Relaxed structures: Nb2AlC

Biaxial strain was applied to Nb2AlC in the (11-20) plane. Positive strain is tensile. Indices refer to the conventional cell of the ordered crystal (P63/mmc). The atoms and the rest of the lattice relaxed, so that the only stress is the imposed one.

Nb2AlC (P63/mmc), -1% biaxial strain in the (11-20) plane, relaxed in PBE (VASP):
{"group": "Cmcm", "cell": {"a": 3.139, "b": 5.344, "c": 13.795}, "sites": [["Al", "4c", 0, 0.3293, 0.25], ["C", "4a", 0, 0, 0], ["Nb", "8f", 0, 0.3342, 0.5895]]}

Nb2AlC (P63/mmc), -2% biaxial strain in the (11-20) plane, relaxed in PBE (VASP):
{"group": "Cmcm", "cell": {"a": 3.162, "b": 5.29, "c": 13.656}, "sites": [["Al", "4c", 0, 0.3247, 0.25], ["C", "4a", 0, 0, 0], ["Nb", "8f", 0, 0.3352, 0.5901]]}

Nb2AlC (P63/mmc), -3% biaxial strain in the (11-20) plane, relaxed in PBE (VASP):
{"group": "Cmcm", "cell": {"a": 3.19, "b": 5.236, "c": 13.517}, "sites": [["Al", "4c", 0, 0.3193, 0.25], ["C", "4a", 0, 0, 0], ["Nb", "8f", 0, 0.3364, 0.5906]]}

Nb2AlC (P63/mmc), -3% biaxial strain in the (11-20) plane, other dimensions held, relaxed in PBE (VASP):
{"group": "Cmcm", "cell": {"a": 3.116, "b": 5.236, "c": 13.517}, "sites": [["Al", "4c", 0, 0.3252, 0.25], ["C", "4a", 0, 0, 0], ["Nb", "8f", 0, 0.3353, 0.5912]]}
